Relaxed structures: In7AlAs8

The amount of Si in In7AlAs8 was varied, by putting it in place of one As atom (site 5 of 6) in cells of 32 and 16 atoms. In each cell the atoms and the lattice relaxed.

In7AlAs8 (Pmm2), relaxed in r2SCAN (our DFT code):
{"group": "Pmm2", "cell": {"a": 4.281, "b": 8.566, "c": 12.09}, "sites": [["Al", "1a", 0, 0, 0.3755], ["As", "1c", 0.5, 0, 0.2649], ["As", "1c", 0.5, 0, 0.7499], ["As", "1d", 0.5, 0.5, 0.2501], ["As", "1d", 0.5, 0.5, 0.7452], ["As", "2g", 0, 0.2383, 0.4923], ["As", "2g", 0, 0.2491, 0.0023], ["In", "1a", 0, 0, 0.8756], ["In", "1b", 0, 0.5, 0.3751], ["In", "1b", 0, 0.5, 0.8744], ["In", "2h", 0.5, 0.2449, 0.1297], ["In", "2h", 0.5, 0.2461, 0.6203]]}

In7AlAs8 (Pmm2), relaxed in vdW-DF3-opt2 (Quantum ESPRESSO):
{"group": "Pmm2", "cell": {"a": 4.303, "b": 8.622, "c": 12.161}, "sites": [["Al", "1a", 0, 0, 0.3755], ["As", "1c", 0.5, 0, 0.2651], ["As", "1c", 0.5, 0, 0.7498], ["As", "1d", 0.5, 0.5, 0.2498], ["As", "1d", 0.5, 0.5, 0.745], ["As", "2g", 0, 0.2382, 0.4921], ["As", "2g", 0, 0.2492, 0.0022], ["In", "1a", 0, 0, 0.8758], ["In", "1b", 0, 0.5, 0.3753], ["In", "1b", 0, 0.5, 0.8744], ["In", "2h", 0.5, 0.2446, 0.1299], ["In", "2h", 0.5, 0.2461, 0.6203]]}

In7AlAs8 (Pmm2), relaxed in r2SCAN+D3(BJ)-ATM (our DFT code):
{"group": "Pmm2", "cell": {"a": 4.265, "b": 8.533, "c": 12.043}, "sites": [["Al", "1a", 0, 0, 0.3754], ["As", "1c", 0.5, 0, 0.265], ["As", "1c", 0.5, 0, 0.7499], ["As", "1d", 0.5, 0.5, 0.2501], ["As", "1d", 0.5, 0.5, 0.7452], ["As", "2g", 0, 0.2382, 0.4923], ["As", "2g", 0, 0.2491, 0.0023], ["In", "1a", 0, 0, 0.8756], ["In", "1b", 0, 0.5, 0.3752], ["In", "1b", 0, 0.5, 0.8744], ["In", "2h", 0.5, 0.2448, 0.1297], ["In", "2h", 0.5, 0.2461, 0.6202]]}

In7AlAs8 (Pmm2), relaxed in HSE06 (our DFT code):
{"group": "Pmm2", "cell": {"a": 4.282, "b": 8.56, "c": 12.102}, "sites": [["Al", "1a", 0, 0, 0.3755], ["As", "1c", 0.5, 0, 0.2644], ["As", "1c", 0.5, 0, 0.75], ["As", "1d", 0.5, 0.5, 0.2502], ["As", "1d", 0.5, 0.5, 0.7454], ["As", "2g", 0, 0.2386, 0.4927], ["As", "2g", 0, 0.2491, 0.0023], ["In", "1a", 0, 0, 0.8756], ["In", "1b", 0, 0.5, 0.375], ["In", "1b", 0, 0.5, 0.8743], ["In", "2h", 0.5, 0.2451, 0.1295], ["In", "2h", 0.5, 0.2461, 0.6204]]}

Si substituting for As (site 5 of 6) in In7AlAs8 (Pmm2), 6.25% Si, relaxed in r2SCAN (our DFT code):
32
Lattice="8.497 0 0 0 -8.5388 0 -4.2485 0 -12.1969" pbc="T T T"
As -4.236 -6.411 -12.171
As -0.013 -6.411 -12.171
As -4.236 -2.128 -12.171
As -0.013 -2.128 -12.171
In -2.124 -6.453 -10.597
In 2.124 -6.453 -10.626
In -2.124 -2.086 -10.597
In 2.124 -2.086 -10.626
As 2.124 -4.269 -9.161
As -2.124 -4.269 -9.138
As -2.124 0 -8.953
As 2.124 0 -8.98
In 0.009 -4.269 -7.607
In 4.239 -4.269 -7.607
Al 0.009 0 -7.622
Al 4.24 0 -7.622
As -0.003 -6.513 -6.194
As 4.251 -6.513 -6.194
As -0.003 -2.026 -6.194
As 4.251 -2.026 -6.194
In 2.124 -6.429 -4.626
In 6.373 -6.378 -4.611
In 6.373 -2.161 -4.611
In 2.124 -2.11 -4.626
As 2.124 -4.269 -3.091
Si 6.373 -4.269 -3.121
As 2.124 0 -3.054
As 6.373 0 -3.081
In -0.063 -4.269 -1.537
In 4.312 -4.269 -1.537
In -0.013 0 -1.527
In 4.261 0 -1.527

Si substituting for As (site 5 of 6) in In7AlAs8 (Pmm2), 6.25% Si, relaxed in PBEsol (our DFT code):
32
Lattice="8.4749 0 0 0 -8.5136 0 -4.2374 0 -12.1337" pbc="T T T"
As -4.224 -6.39 -12.111
As -0.014 -6.39 -12.111
As -4.224 -2.124 -12.111
As -0.014 -2.124 -12.111
In 2.119 -6.434 -10.576
In 2.119 -2.08 -10.576
In -2.119 -6.435 -10.543
In -2.119 -2.079 -10.543
As -2.119 -4.257 -9.092
As 2.119 -4.257 -9.116
As -2.119 0 -8.908
As 2.119 0 -8.94
In 0.01 -4.257 -7.566
In 4.227 -4.257 -7.566
Al 0.011 0 -7.583
Al 4.227 0 -7.583
As -0.004 -6.49 -6.156
As 4.241 -6.49 -6.156
As -0.004 -2.024 -6.156
As 4.241 -2.024 -6.156
In 2.119 -6.406 -4.599
In 6.356 -6.356 -4.582
In 6.356 -2.158 -4.582
In 2.119 -2.108 -4.599
As 2.119 -4.257 -3.069
Si 6.356 -4.257 -3.101
As 6.356 0 -3.069
As 2.119 0 -3.038
In -0.064 -4.257 -1.534
In 4.301 -4.257 -1.534
In -0.014 0 -1.519
In 4.252 0 -1.519

Si substituting for As (site 5 of 6) in In7AlAs8 (Pmm2), 6.25% Si, relaxed in vdW-DF3-opt2 (Quantum ESPRESSO):
32
Lattice="8.543 0 0 0 -8.5928 0 -4.2715 0 -12.2516" pbc="T T T"
As -4.258 -6.45 -12.229
As -0.014 -6.45 -12.229
As -4.258 -2.143 -12.229
As -0.014 -2.143 -12.229
In 2.136 -6.497 -10.675
In 2.136 -2.096 -10.675
In -2.136 -6.495 -10.643
In -2.136 -2.098 -10.643
As -2.136 -4.296 -9.18
As 2.136 -4.296 -9.207
As -2.136 0 -8.99
As 2.136 0 -9.018
Al 0.009 0 -7.654
Al 4.262 0 -7.654
In 0.012 -4.296 -7.639
In 4.26 -4.296 -7.639
As -0.005 -6.554 -6.22
As 4.277 -6.554 -6.22
As -0.005 -2.039 -6.22
As 4.277 -2.039 -6.22
In 2.136 -6.467 -4.645
In 6.407 -6.413 -4.626
In 6.407 -2.18 -4.626
In 2.136 -2.126 -4.645
As 2.136 -4.296 -3.102
Si 6.407 -4.296 -3.137
As 2.136 0 -3.068
As 6.407 0 -3.101
In -0.068 -4.296 -1.548
In 4.34 -4.296 -1.548
In -0.015 0 -1.535
In 4.287 0 -1.535

Si substituting for As (site 5 of 6) in In7AlAs8 (Pmm2), 6.25% Si, relaxed in r2SCAN+D3(BJ)-ATM (our DFT code):
32
Lattice="8.4614 0 0 0 -8.5051 0 -4.2307 0 -12.1541" pbc="T T T"
As -4.218 -6.386 -12.129
As -0.013 -6.386 -12.129
As -4.218 -2.119 -12.129
As -0.013 -2.119 -12.129
In -2.115 -6.428 -10.559
In 2.115 -6.428 -10.589
In -2.115 -2.077 -10.559
In 2.115 -2.077 -10.589
As -2.115 -4.253 -9.106
As 2.115 -4.253 -9.129
As -2.115 0 -8.92
As 2.115 0 -8.949
In 0.01 -4.253 -7.578
In 4.221 -4.253 -7.578
Al 0.009 0 -7.596
Al 4.221 0 -7.596
As -0.002 -6.488 -6.173
As 4.233 -6.488 -6.173
As -0.002 -2.017 -6.173
As 4.233 -2.017 -6.173
In 2.115 -6.403 -4.609
In 6.346 -6.352 -4.595
In 6.346 -2.153 -4.595
In 2.115 -2.102 -4.609
As 2.115 -4.253 -3.079
Si 6.346 -4.253 -3.11
As 6.346 0 -3.072
As 2.115 0 -3.044
In -0.063 -4.253 -1.531
In 4.294 -4.253 -1.531
In -0.013 0 -1.522
In 4.244 0 -1.522

Si substituting for As (site 5 of 6) in In7AlAs8 (Pmm2), 6.25% Si, relaxed in HSE06 (our DFT code):
32
Lattice="8.4996 0 0 0 -8.5282 0 -4.2498 0 -12.2214" pbc="T T T"
As -4.239 -6.406 -12.193
As -0.011 -6.406 -12.193
As -4.239 -2.122 -12.193
As -0.011 -2.122 -12.193
In -2.125 -6.442 -10.619
In 2.125 -6.443 -10.647
In -2.125 -2.086 -10.619
In 2.125 -2.086 -10.647
As -2.125 -4.264 -9.154
As 2.125 -4.264 -9.176
As -2.125 0 -8.978
As 2.125 0 -9.004
In 0.009 -4.264 -7.627
In 4.241 -4.264 -7.627
Al 0.009 0 -7.638
Al 4.241 0 -7.638
As -0.001 -6.502 -6.204
As 4.251 -6.502 -6.204
As -0.001 -2.027 -6.204
As 4.251 -2.027 -6.204
In 2.125 -6.424 -4.637
In 6.375 -6.378 -4.629
In 6.375 -2.151 -4.629
In 2.125 -2.104 -4.637
As 2.125 -4.264 -3.1
Si 6.375 -4.264 -3.132
As 2.125 0 -3.058
As 6.375 0 -3.082
In -0.061 -4.264 -1.529
In 4.311 -4.264 -1.529
In -0.011 0 -1.531
In 4.261 0 -1.531

Si substituting for As (site 5 of 6) in In7AlAs8 (Pmm2), 12.5% Si, relaxed in r2SCAN (our DFT code):
16
Lattice="4.2511 0 0 0 8.4291 0 0 0 12.3186" pbc="T T T"
As 0 2.098 0.043
As 0 6.331 0.043
In 2.126 2.053 1.597
In 2.126 6.376 1.597
As 2.126 4.215 3.079
As 2.126 0 3.27
Al 0 0 4.608
In 0 4.215 4.616
As 0 1.997 6.065
As 0 6.433 6.065
In 2.126 2.149 7.628
In 2.126 6.28 7.628
As 2.126 0 9.222
Si 2.126 4.215 9.237
In 0 0 10.771
In 0 4.215 10.762

Si substituting for As (site 5 of 6) in In7AlAs8 (Pmm2), 12.5% Si, relaxed in PBEsol (our DFT code):
16
Lattice="4.2382 0 0 0 8.3914 0 0 0 12.2722" pbc="T T T"
As 0 2.09 0.039
As 0 6.301 0.039
In 2.119 2.043 1.587
In 2.119 6.349 1.587
As 2.119 4.196 3.067
As 2.119 0 3.255
Al 0 0 4.589
In 0 4.196 4.6
As 0 1.991 6.05
As 0 6.4 6.05
In 2.119 2.145 7.603
In 2.119 6.246 7.603
As 2.119 0 9.184
Si 2.119 4.196 9.21
In 0 0 10.725
In 0 4.196 10.718

Si substituting for As (site 5 of 6) in In7AlAs8 (Pmm2), 12.5% Si, relaxed in vdW-DF3-opt2 (Quantum ESPRESSO):
16
Lattice="4.2734 0 0 0 8.4653 0 0 0 12.3767" pbc="T T T"
As 0 2.11 0.039
As 0 6.355 0.039
In 2.137 2.059 1.603
In 2.137 6.407 1.603
As 2.137 4.233 3.092
As 2.137 0 3.29
Al 0 0 4.631
In 0 4.233 4.64
As 0 2.004 6.099
As 0 6.461 6.099
In 2.137 2.167 7.668
In 2.137 6.298 7.668
As 2.137 0 9.261
Si 2.137 4.233 9.286
In 0 0 10.817
In 0 4.233 10.803

Si substituting for As (site 5 of 6) in In7AlAs8 (Pmm2), 12.5% Si, relaxed in r2SCAN+D3(BJ)-ATM (our DFT code):
16
Lattice="4.2349 0 0 0 8.3944 0 0 0 12.2763" pbc="T T T"
As 0 2.089 0.042
As 0 6.306 0.042
In 2.117 2.043 1.591
In 2.117 6.351 1.591
As 2.117 4.197 3.068
As 2.117 0 3.26
Al 0 0 4.592
In 0 4.197 4.601
As 0 1.988 6.044
As 0 6.407 6.044
In 2.117 2.142 7.602
In 2.117 6.252 7.602
As 2.117 0 9.188
Si 2.117 4.197 9.207
In 0 0 10.732
In 0 4.197 10.726

Si substituting for As (site 5 of 6) in In7AlAs8 (Pmm2), 12.5% Si, relaxed in HSE06 (our DFT code):
16
Lattice="4.2469 0 0 0 8.4935 0 0 0 12.2594" pbc="T T T"
As 0 2.11 0.04
As 0 6.383 0.04
In 2.123 2.074 1.596
In 2.123 6.42 1.596
As 2.123 4.247 3.069
As 2.123 0 3.247
Al 0 0 4.594
In 0 4.247 4.604
As 0 2.015 6.035
As 0 6.479 6.035
In 2.123 2.149 7.601
In 2.123 6.344 7.601
Si 2.123 4.247 9.144
As 2.123 0 9.168
In 0 0 10.715
In 0 4.247 10.73
